Relaxed structures: SnPt2SSe5

Biaxial strain was applied to SnPt2SSe5 in the (0001) plane. Positive strain is tensile. The atoms and the rest of the lattice relaxed, so that the only stress is the imposed one.

SnPt2SSe5 (P3m1), relaxed in r2SCAN+D3(BJ) (VASP):
{"group": "P3m1", "cell": {"a": 3.731, "c": 16.695}, "sites": [["Pt", "1b", "1/3", "2/3", 0.0128], ["Pt", "1b", "1/3", "2/3", 0.3242], ["S", "1a", 0, 0, 0.5732], ["Se", "1a", 0, 0, 0.247], ["Se", "1a", 0, 0, 0.9347], ["Se", "1c", "2/3", "1/3", 0.0899], ["Se", "1c", "2/3", "1/3", 0.4021], ["Se", "1c", "2/3", "1/3", 0.756], ["Sn", "1b", "1/3", "2/3", 0.6601]]}

SnPt2SSe5 (P3m1), +1% biaxial strain in the (0001) plane, relaxed in r2SCAN+D3(BJ) (VASP):
{"group": "P3m1", "cell": {"a": 3.768, "c": 16.4}, "sites": [["Pt", "1b", "1/3", "2/3", 0.0136], ["Pt", "1b", "1/3", "2/3", 0.3237], ["S", "1a", 0, 0, 0.572], ["Se", "1a", 0, 0, 0.2464], ["Se", "1a", 0, 0, 0.9353], ["Se", "1c", "2/3", "1/3", 0.0909], ["Se", "1c", "2/3", "1/3", 0.4019], ["Se", "1c", "2/3", "1/3", 0.7566], ["Sn", "1b", "1/3", "2/3", 0.6597]]}

SnPt2SSe5 (P3m1), +1% biaxial strain in the (0001) plane, relaxed in rev-vdW-DF2 (VASP):
{"group": "P3m1", "cell": {"a": 3.82, "c": 15.703}, "sites": [["Pt", "1b", "1/3", "2/3", 0.0134], ["Pt", "1b", "1/3", "2/3", 0.3247], ["S", "1a", 0, 0, 0.5656], ["Se", "1a", 0, 0, 0.2442], ["Se", "1a", 0, 0, 0.9319], ["Se", "1c", "2/3", "1/3", 0.0939], ["Se", "1c", "2/3", "1/3", 0.406], ["Se", "1c", "2/3", "1/3", 0.7616], ["Sn", "1b", "1/3", "2/3", 0.6587]]}

SnPt2SSe5 (P3m1), +2% biaxial strain in the (0001) plane, relaxed in r2SCAN+D3(BJ) (VASP):
{"group": "P3m1", "cell": {"a": 3.805, "c": 16.106}, "sites": [["Pt", "1b", "1/3", "2/3", 0.0142], ["Pt", "1b", "1/3", "2/3", 0.3235], ["S", "1a", 0, 0, 0.5707], ["Se", "1a", 0, 0, 0.246], ["Se", "1a", 0, 0, 0.9357], ["Se", "1c", "2/3", "1/3", 0.0916], ["Se", "1c", "2/3", "1/3", 0.4018], ["Se", "1c", "2/3", "1/3", 0.7572], ["Sn", "1b", "1/3", "2/3", 0.6593]]}

SnPt2SSe5 (P3m1), +2% biaxial strain in the (0001) plane, relaxed in rev-vdW-DF2 (VASP):
{"group": "P3m1", "cell": {"a": 3.858, "c": 15.424}, "sites": [["Pt", "1b", "1/3", "2/3", 0.0128], ["Pt", "1b", "1/3", "2/3", 0.3254], ["S", "1a", 0, 0, 0.5646], ["Se", "1a", 0, 0, 0.2447], ["Se", "1a", 0, 0, 0.9311], ["Se", "1c", "2/3", "1/3", 0.0935], ["Se", "1c", "2/3", "1/3", 0.4068], ["Se", "1c", "2/3", "1/3", 0.7626], ["Sn", "1b", "1/3", "2/3", 0.6586]]}

SnPt2SSe5 (P3m1), +3% biaxial strain in the (0001) plane, relaxed in r2SCAN+D3(BJ) (VASP):
{"group": "P3m1", "cell": {"a": 3.843, "c": 15.825}, "sites": [["Pt", "1b", "1/3", "2/3", 0.0142], ["Pt", "1b", "1/3", "2/3", 0.3237], ["S", "1a", 0, 0, 0.5696], ["Se", "1a", 0, 0, 0.246], ["Se", "1a", 0, 0, 0.9356], ["Se", "1c", "2/3", "1/3", 0.0919], ["Se", "1c", "2/3", "1/3", 0.4022], ["Se", "1c", "2/3", "1/3", 0.7578], ["Sn", "1b", "1/3", "2/3", 0.659]]}

SnPt2SSe5 (P3m1), +3% biaxial strain in the (0001) plane, relaxed in rev-vdW-DF2 (VASP):
{"group": "P3m1", "cell": {"a": 3.896, "c": 15.154}, "sites": [["Pt", "1b", "1/3", "2/3", 0.0121], ["Pt", "1b", "1/3", "2/3", 0.3262], ["S", "1a", 0, 0, 0.5635], ["Se", "1a", 0, 0, 0.2452], ["Se", "1a", 0, 0, 0.9302], ["Se", "1c", "2/3", "1/3", 0.0931], ["Se", "1c", "2/3", "1/3", 0.4077], ["Se", "1c", "2/3", "1/3", 0.7635], ["Sn", "1b", "1/3", "2/3", 0.6585]]}

SnPt2SSe5 (P3m1), +3% biaxial strain in the (0001) plane, other dimensions held, relaxed in r2SCAN+D3(BJ) (VASP):
{"group": "P3m1", "cell": {"a": 3.843, "c": 16.691}, "sites": [["Pt", "1b", "1/3", "2/3", 0.0161], ["Pt", "1b", "1/3", "2/3", 0.3216], ["S", "1a", 0, 0, 0.5743], ["Se", "1a", 0, 0, 0.2475], ["Se", "1a", 0, 0, 0.9411], ["Se", "1c", "2/3", "1/3", 0.0902], ["Se", "1c", "2/3", "1/3", 0.3965], ["Se", "1c", "2/3", "1/3", 0.7534], ["Sn", "1b", "1/3", "2/3", 0.6593]]}

SnPt2SSe5 (P3m1), +3% biaxial strain in the (0001) plane, other dimensions held, relaxed in rev-vdW-DF2 (VASP):
{"group": "P3m1", "cell": {"a": 3.896, "c": 15.996}, "sites": [["Pt", "1b", "1/3", "2/3", 0.0161], ["Pt", "1b", "1/3", "2/3", 0.323], ["S", "1a", 0, 0, 0.5673], ["Se", "1a", 0, 0, 0.2459], ["Se", "1a", 0, 0, 0.938], ["Se", "1c", "2/3", "1/3", 0.0933], ["Se", "1c", "2/3", "1/3", 0.4009], ["Se", "1c", "2/3", "1/3", 0.7576], ["Sn", "1b", "1/3", "2/3", 0.6578]]}
